Relaxed structures: Y2ScInN4

Shear strain was applied to Y2ScInN4 between [100] and [010]. The strain is the decrease of the right angle between them, in hundredths of a radian. Indices refer to the conventional cell of the ordered crystal (Pmmm). On the tetragonal axes of the simpler crystal in which Sc and In aren't told apart, [010] is of the type <001> and [100] is of the type <100>. Only the atoms relaxed in the strained cells.

Y2ScInN4 (Pmmm), relaxed in TPSS (VASP):
{"group": "Pmmm", "cell": {"a": 3.382, "b": 4.748, "c": 6.745}, "sites": [["In", "1f", 0.5, 0.5, 0], ["N", "1b", 0.5, 0, 0], ["N", "1d", 0.5, 0, 0.5], ["N", "2r", 0, 0.5, 0.2657], ["Sc", "1h", 0.5, 0.5, 0.5], ["Y", "2q", 0, 0, 0.2509]]}

Y2ScInN4 (Pmmm), relaxed in LDA (CP2K):
{"group": "Pmmm", "cell": {"a": 3.328, "b": 4.664, "c": 6.63}, "sites": [["In", "1f", 0.5, 0.5, 0], ["N", "1b", 0.5, 0, 0], ["N", "1d", 0.5, 0, 0.5], ["N", "2r", 0, 0.5, 0.267], ["Sc", "1h", 0.5, 0.5, 0.5], ["Y", "2q", 0, 0, 0.2509]]}

Y2ScInN4 (Pmmm), +2.25% shear strain between [100] and [010], relaxed in PBE (VASP):
{"group": "P2/m", "cell": {"a": 3.39, "b": 6.759, "c": 4.755, "beta": 91.29}, "sites": [["In", "1g", 0.5, 0, 0.5], ["N", "1d", 0.5, 0, 0], ["N", "1e", 0.5, 0.5, 0], ["N", "2k", 0, 0.2661, 0.5], ["Sc", "1h", 0.5, 0.5, 0.5], ["Y", "2i", 0, 0.2511, 0]]}

Y2ScInN4 (Pmmm), +2.25% shear strain between [100] and [010], relaxed in TPSS (VASP):
{"group": "P2/m", "cell": {"a": 3.382, "b": 6.747, "c": 4.748, "beta": 91.29}, "sites": [["In", "1g", 0.5, 0, 0.5], ["N", "1d", 0.5, 0, 0], ["N", "1e", 0.5, 0.5, 0], ["N", "2k", 0, 0.2657, 0.5], ["Sc", "1h", 0.5, 0.5, 0.5], ["Y", "2i", 0, 0.2509, 0]]}

Y2ScInN4 (Pmmm), +2.25% shear strain between [100] and [010], relaxed in LDA (CP2K):
{"group": "P2/m", "cell": {"a": 3.328, "b": 6.63, "c": 4.665, "beta": 91.29}, "sites": [["In", "1g", 0.5, 0, 0.5], ["N", "1d", 0.5, 0, 0], ["N", "1e", 0.5, 0.5, 0], ["N", "2k", 0, 0.267, 0.5], ["Sc", "1h", 0.5, 0.5, 0.5], ["Y", "2i", 0, 0.2509, 0]]}

Y2ScInN4 (Pmmm), +4.5% shear strain between [100] and [010], relaxed in PBE (VASP):
{"group": "P2/m", "cell": {"a": 3.391, "b": 6.759, "c": 4.756, "beta": 92.58}, "sites": [["In", "1g", 0.5, 0, 0.5], ["N", "1d", 0.5, 0, 0], ["N", "1e", 0.5, 0.5, 0], ["N", "2k", 0, 0.2661, 0.5], ["Sc", "1h", 0.5, 0.5, 0.5], ["Y", "2i", 0, 0.2511, 0]]}

Y2ScInN4 (Pmmm), +4.5% shear strain between [100] and [010], relaxed in TPSS (VASP):
{"group": "P2/m", "cell": {"a": 3.383, "b": 6.747, "c": 4.749, "beta": 92.58}, "sites": [["In", "1g", 0.5, 0, 0.5], ["N", "1d", 0.5, 0, 0], ["N", "1e", 0.5, 0.5, 0], ["N", "2k", 0, 0.2657, 0.5], ["Sc", "1h", 0.5, 0.5, 0.5], ["Y", "2i", 0, 0.2508, 0]]}

Y2ScInN4 (Pmmm), +4.5% shear strain between [100] and [010], relaxed in LDA (CP2K):
{"group": "P2/m", "cell": {"a": 3.329, "b": 6.63, "c": 4.666, "beta": 92.58}, "sites": [["In", "1g", 0.5, 0, 0.5], ["N", "1d", 0.5, 0, 0], ["N", "1e", 0.5, 0.5, 0], ["N", "2k", 0, 0.2669, 0.5], ["Sc", "1h", 0.5, 0.5, 0.5], ["Y", "2i", 0, 0.2509, 0]]}

Y2ScInN4 (Pmmm), +6.75% shear strain between [100] and [010], relaxed in PBE (VASP):
{"group": "P2/m", "cell": {"a": 3.392, "b": 6.759, "c": 4.757, "beta": 93.87}, "sites": [["In", "1g", 0.5, 0, 0.5], ["N", "1d", 0.5, 0, 0], ["N", "1e", 0.5, 0.5, 0], ["N", "2k", 0, 0.266, 0.5], ["Sc", "1h", 0.5, 0.5, 0.5], ["Y", "2i", 0, 0.251, 0]]}

Y2ScInN4 (Pmmm), +6.75% shear strain between [100] and [010], relaxed in TPSS (VASP):
{"group": "P2/m", "cell": {"a": 3.384, "b": 6.747, "c": 4.751, "beta": 93.87}, "sites": [["In", "1g", 0.5, 0, 0.5], ["N", "1d", 0.5, 0, 0], ["N", "1e", 0.5, 0.5, 0], ["N", "2k", 0, 0.2656, 0.5], ["Sc", "1h", 0.5, 0.5, 0.5], ["Y", "2i", 0, 0.2508, 0]]}

Y2ScInN4 (Pmmm), +6.75% shear strain between [100] and [010], relaxed in LDA (CP2K):
{"group": "P2/m", "cell": {"a": 3.33, "b": 6.63, "c": 4.667, "beta": 93.87}, "sites": [["In", "1g", 0.5, 0, 0.5], ["N", "1d", 0.5, 0, 0], ["N", "1e", 0.5, 0.5, 0], ["N", "2k", 0, 0.2669, 0.5], ["Sc", "1h", 0.5, 0.5, 0.5], ["Y", "2i", 0, 0.2509, 0]]}
